SrPtO3 (P63mc)

This crystal was built from SrNiO3 (P63mc) by replacing Ni by Pt.

We optimised the atoms and lattice with plane-wave HSE06 in our DFT code, keeping the symmetry. For comparison we relaxed it with r2SCAN (our DFT code) and the machine-learned potential PET-MAD-S 1.6.

Computing times, on virtual CPUs of a shared AMD EPYC server
Method | k-points | One run
HSE06 (our DFT code) | 6×6×5 | 49 s on 4 CPUs
r2SCAN (our DFT code) | 6×6×5 | 40 s on 1 CPU
TPSS (VASP) | 6×6×5 | not given
LMBJ (VASP) | 6×6×5 | not given
DD-PBE0 (our DFT code) | 3×3×3 | 39 s on 1 CPU
PET-MAD-S 1.6 | n/a | under 1 s on 1 CPU
One run is the wall time to compute the 10-atom cell from scratch, at fixed geometry with those k-points, plus any analysis of its bands, orbitals and charges, which differs between methods. One run of DD-PBE0 (our DFT code) leaves out the run for its permittivity.

A machine-learned potential finds that this structure, once disturbed, distorts and gains at least 62 meV per atom. Spin-orbit coupling is left out of the properties listed below, though the crystal holds Pt.

The crystal is hexagonal (P63mc). Its primitive cell in fractional coordinates:
a, b, c = 5.546, 5.546, 5.504 Å; α, β, γ = 90°, 90°, 120°
O 0.1525 0.8475 0.5945
O 0.8475 0.695 0.0945
O 0.695 0.8475 0.5945
O 0.8475 0.1525 0.0945
O 0.1525 0.305 0.5945
O 0.305 0.1525 0.0945
Pt 0 0 0.8421
Pt 0 0 0.3421
Sr 0.3333 0.6667 0.9251
Sr 0.6667 0.3333 0.4251

Property | Method and value
Band gap (eV) | HSE06 gives 3.79, r2SCAN gives 2.33
Formation energy (eV/atom) | HSE06 gives −1.506, r2SCAN gives −1.657
Volume per atom (Å³) | HSE06 gives 14.66, r2SCAN gives 14.51, PET-MAD-S 1.6 gives 14.41
Bulk modulus (GPa) | PET-MAD-S 1.6 gives 77
Harmonic-mean electron mass (m_e) | r2SCAN gives 1.918
Harmonic-mean hole mass (m_e) | r2SCAN gives 2.08

In HSE06 the gap is indirect. LMBJ in the program VASP disagrees on the harmonic-mean hole mass, giving 2.61 m_e.

At 0 K, HSE06 finds it unstable, with imaginary vibration at the zone centre (down to 149i cm⁻¹).